Crystal record: LiZrIrNi (F-43m)

LiZrIrNi was derived from MgZrIrCo (F-43m) by replacing Co by Ni, then replacing Mg by Li.

Method
Our DFT code relaxed the cell in r2SCAN, with our DFT code's soft PAW datasets, plane waves to 500 eV, Gaussian smearing of 0.1 eV. A copy was also relaxed with the hybrid HSE06 (our DFT code) and PBEsol (our DFT code).

Computing times, on virtual CPUs of a shared AMD EPYC server
Method | k-points | One run
r2SCAN (our DFT code) | 10×10×10 | 24 s on 1 CPU
r2SCAN (VASP) | 10×10×10 | not given
PBEsol (our DFT code) | 10×10×10 | 22 s on 1 CPU
r2SCAN-L (VASP) | 10×10×10 | not given
rSCAN (GPAW) | 10×10×10 | not given
HSE06 (our DFT code) | 8×8×8 | 59 s on 2 CPUs
RPA@r2SCAN (VASP) | n/a | not given
PBEsol+DMFT (w2dynamics) | 16×16×16 | not given
One run is the wall time to compute the 4-atom cell from scratch, at fixed geometry with those k-points, plus any analysis of its bands, orbitals and charges, which differs between methods. The RPA's time for a cell covers about twenty starts of its program, on the primitive cell and several k-meshes, which count as one run. DMFT's k-points and times are for primitive cells, which can have fewer atoms, and one run covers its bands and all the iterations of its loop.

The properties listed below are for a state with no moment on Ni. HSE06 tends to make a metal's bands too wide and its moments too large, so a GGA is often nearer to measurement. The density of states is a broadened average over interpolated bands, and can be 20% or more from the value at the Fermi level itself.

Structure
data_LiZrIrNi
_symmetry_space_group_name_H-M 'F-43m'
_symmetry_Int_Tables_number 216
_cell_length_a 6.175
_cell_length_b 6.175
_cell_length_c 6.175
_cell_angle_alpha 90
_cell_angle_beta 90
_cell_angle_gamma 90
loop_
_atom_site_label
_atom_site_fract_x
_atom_site_fract_y
_atom_site_fract_z
Li1 0 0 0
Ni1 0.25 0.25 0.25
Zr1 0 0 0.5
Ir1 0.25 0.25 0.75

Properties
Formation energy (eV/atom): r2SCAN gives −0.451, HSE06 gives −0.480, PBEsol gives −0.401
Volume per atom (Å³): r2SCAN gives 14.72, HSE06 gives 14.62, PBEsol gives 14.44
Bulk modulus (GPa): PBEsol gives 150
Density of states at E_F (states/eV per atom): r2SCAN gives 0.32, HSE06 gives 0.21, PBEsol gives 0.35
Shear modulus (GPa): PBEsol gives 20
Highest phonon at Γ (cm⁻¹): r2SCAN gives 409, HSE06 gives 412, PBEsol gives 417

It has no band gap in r2SCAN. It has none in HSE06 either. Dynamical mean-field theory (PBEsol+DMFT in w2dynamics; U = 8.5 eV and J = 0.93 eV on Ni d) describes the paramagnet at 600 K. Such results depend on U and J. The paramagnet is a Fermi liquid. It has a mass enhancement of 1.1 and no large unscreened d moment.

Stability
At 0 K, r2SCAN finds no imaginary vibration at the zone centre, though HSE06 finds almost no stiffness against one strain. The RPA's numerical error is about 5 meV per atom in a crystal with a clear gap and 15 in one without, or at times three times that, so it doesn't resolve smaller differences. Its formation energies count from magnetic elements whose own energies can be 0.1 to 0.2 eV per atom off. In RPA@r2SCAN (VASP), at the r2SCAN geometry, this crystal's formation energy from the elements is −0.411 eV/atom.